Relaxed structures: TiSiGe

Biaxial strain was applied to TiSiGe in the (001) plane. Positive strain is tensile. Indices refer to the conventional cell of the ordered crystal (C2/m). The atoms and the rest of the lattice relaxed, so that the only stress is the imposed one.

TiSiGe (C2/m), relaxed in revTPSS (VASP) (doubtful: the result may have an error that comes from the set-up or the analysis):
{"group": "C2/m", "cell": {"a": 13.557, "b": 3.561, "c": 7.2, "beta": 90.02}, "sites": [["Ge", "4i", 0.0636, 0.5, 0.373], ["Ge", "4i", 0.2497, 0.5, 0.6328], ["Si", "4i", 0.0601, 0.5, 0.8773], ["Si", "4i", 0.2498, 0, 0.8826], ["Ti", "4i", 0.1025, 0, 0.6311], ["Ti", "4i", 0.1027, 0, 0.1191]]}

TiSiGe (C2/m), relaxed in LDA (CP2K):
{"group": "C2/m", "cell": {"a": 13.692, "b": 3.541, "c": 7.158, "beta": 90.01}, "sites": [["Ge", "4i", 0.0619, 0.5, 0.3733], ["Ge", "4i", 0.2495, 0.5, 0.632], ["Si", "4i", 0.059, 0.5, 0.8773], ["Si", "4i", 0.2496, 0, 0.8823], ["Ti", "4i", 0.1039, 0, 0.6309], ["Ti", "4i", 0.1042, 0, 0.1196]]}

TiSiGe (C2/m), -1.2% biaxial strain in the (001) plane, relaxed in PBEsol (GPAW):
{"group": "C2/m", "cell": {"a": 13.574, "b": 3.539, "c": 7.29, "beta": 90.01}, "sites": [["Ge", "4i", 0.0636, 0.5, 0.3733], ["Ge", "4i", 0.2499, 0.5, 0.6325], ["Si", "4i", 0.0598, 0.5, 0.8774], ["Si", "4i", 0.2494, 0, 0.8828], ["Ti", "4i", 0.1029, 0, 0.6315], ["Ti", "4i", 0.1032, 0, 0.1191]]}

TiSiGe (C2/m), -1.2% biaxial strain in the (001) plane, relaxed in revTPSS (VASP) (doubtful: the result may have an error that comes from the set-up or the analysis):
{"group": "C2/m", "cell": {"a": 13.395, "b": 3.518, "c": 7.253, "beta": 90.03}, "sites": [["Ge", "4i", 0.0639, 0.5, 0.3732], ["Ge", "4i", 0.2499, 0, 0.3671], ["Si", "4i", 0.0603, 0.5, 0.8773], ["Si", "4i", 0.2493, 0, 0.8827], ["Ti", "4i", 0.102, 0, 0.6312], ["Ti", "4i", 0.1023, 0, 0.1191]]}

TiSiGe (C2/m), -1.2% biaxial strain in the (001) plane, relaxed in LDA (CP2K):
{"group": "C2/m", "cell": {"a": 13.527, "b": 3.499, "c": 7.204, "beta": 90.02}, "sites": [["Ge", "4i", 0.062, 0.5, 0.3732], ["Ge", "4i", 0.2498, 0.5, 0.632], ["Si", "4i", 0.0592, 0.5, 0.8774], ["Si", "4i", 0.2493, 0, 0.8824], ["Ti", "4i", 0.1034, 0, 0.631], ["Ti", "4i", 0.1037, 0, 0.1196]]}

TiSiGe (C2/m), +1.2% biaxial strain in the (001) plane, relaxed in PBEsol (GPAW):
{"group": "C2/m", "cell": {"a": 13.904, "b": 3.625, "c": 7.191, "beta": 90.01}, "sites": [["Ge", "4i", 0.0634, 0.5, 0.3734], ["Ge", "4i", 0.2492, 0.5, 0.6324], ["Si", "4i", 0.0594, 0.5, 0.8772], ["Si", "4i", 0.2499, 0.5, 0.1172], ["Ti", "4i", 0.104, 0, 0.6315], ["Ti", "4i", 0.1042, 0, 0.119]]}

TiSiGe (C2/m), +1.2% biaxial strain in the (001) plane, relaxed in revTPSS (VASP) (doubtful: the result may have an error that comes from the set-up or the analysis):
{"group": "C2/m", "cell": {"a": 13.72, "b": 3.603, "c": 7.151, "beta": 90.02}, "sites": [["Ge", "4i", 0.0635, 0.5, 0.373], ["Ge", "4i", 0.2493, 0.5, 0.6327], ["Si", "4i", 0.0599, 0.5, 0.8772], ["Si", "4i", 0.2498, 0.5, 0.1173], ["Ti", "4i", 0.103, 0, 0.6311], ["Ti", "4i", 0.1032, 0, 0.119]]}

TiSiGe (C2/m), +1.2% biaxial strain in the (001) plane, relaxed in LDA (CP2K):
{"group": "C2/m", "cell": {"a": 13.856, "b": 3.584, "c": 7.114, "beta": 90.02}, "sites": [["Ge", "4i", 0.0619, 0.5, 0.3734], ["Ge", "4i", 0.2493, 0.5, 0.6319], ["Si", "4i", 0.0588, 0.5, 0.8772], ["Si", "4i", 0.2499, 0, 0.8823], ["Ti", "4i", 0.1044, 0, 0.631], ["Ti", "4i", 0.1047, 0, 0.1196]]}

TiSiGe (C2/m), +2.4% biaxial strain in the (001) plane, relaxed in PBEsol (GPAW):
{"group": "C2/m", "cell": {"a": 14.068, "b": 3.667, "c": 7.143, "beta": 90.01}, "sites": [["Ge", "4i", 0.0634, 0.5, 0.3735], ["Ge", "4i", 0.249, 0.5, 0.6323], ["Si", "4i", 0.0592, 0.5, 0.8771], ["Si", "4i", 0.2497, 0.5, 0.1173], ["Ti", "4i", 0.1046, 0, 0.6315], ["Ti", "4i", 0.1047, 0, 0.1191]]}

TiSiGe (C2/m), +2.4% biaxial strain in the (001) plane, relaxed in revTPSS (VASP) (doubtful: the result may have an error that comes from the set-up or the analysis):
{"group": "C2/m", "cell": {"a": 13.883, "b": 3.646, "c": 7.103, "beta": 90.02}, "sites": [["Ge", "4i", 0.0635, 0.5, 0.373], ["Ge", "4i", 0.2489, 0.5, 0.6327], ["Si", "4i", 0.0598, 0.5, 0.8771], ["Si", "4i", 0.2495, 0.5, 0.1173], ["Ti", "4i", 0.1035, 0, 0.631], ["Ti", "4i", 0.1037, 0, 0.119]]}

TiSiGe (C2/m), +2.4% biaxial strain in the (001) plane, relaxed in LDA (CP2K):
{"group": "C2/m", "cell": {"a": 14.02, "b": 3.626, "c": 7.07, "beta": 90.02}, "sites": [["Ge", "4i", 0.062, 0.5, 0.3735], ["Ge", "4i", 0.2491, 0.5, 0.6319], ["Si", "4i", 0.0587, 0.5, 0.8771], ["Si", "4i", 0.25, 0.5, 0.1177], ["Ti", "4i", 0.105, 0, 0.6309], ["Ti", "4i", 0.1052, 0, 0.1196]]}

TiSiGe (C2/m), +2.4% biaxial strain in the (001) plane, other dimensions held, relaxed in PBEsol (GPAW):
{"group": "C2/m", "cell": {"a": 14.068, "b": 3.667, "c": 7.239, "beta": 90.01}, "sites": [["Ge", "4i", 0.0632, 0.5, 0.3735], ["Ge", "4i", 0.2491, 0.5, 0.6325], ["Si", "4i", 0.0589, 0.5, 0.8771], ["Si", "4i", 0.2499, 0.5, 0.1171], ["Ti", "4i", 0.1045, 0, 0.6318], ["Ti", "4i", 0.1047, 0, 0.1188]]}

TiSiGe (C2/m), +2.4% biaxial strain in the (001) plane, other dimensions held, relaxed in revTPSS (VASP) (doubtful: the result may have an error that comes from the set-up or the analysis):
{"group": "C2/m", "cell": {"a": 13.883, "b": 3.646, "c": 7.2, "beta": 90.02}, "sites": [["Ge", "4i", 0.0633, 0.5, 0.3731], ["Ge", "4i", 0.2491, 0.5, 0.633], ["Si", "4i", 0.0594, 0.5, 0.8771], ["Si", "4i", 0.2497, 0.5, 0.1171], ["Ti", "4i", 0.1035, 0, 0.6314], ["Ti", "4i", 0.1036, 0, 0.1189]]}

TiSiGe (C2/m), +2.4% biaxial strain in the (001) plane, other dimensions held, relaxed in LDA (CP2K):
{"group": "C2/m", "cell": {"a": 14.02, "b": 3.626, "c": 7.158, "beta": 90.02}, "sites": [["Ge", "4i", 0.0618, 0.5, 0.3735], ["Ge", "4i", 0.2492, 0.5, 0.6321], ["Si", "4i", 0.0584, 0.5, 0.8772], ["Si", "4i", 0.2499, 0, 0.8825], ["Ti", "4i", 0.1049, 0, 0.6313], ["Ti", "4i", 0.1052, 0, 0.1193]]}
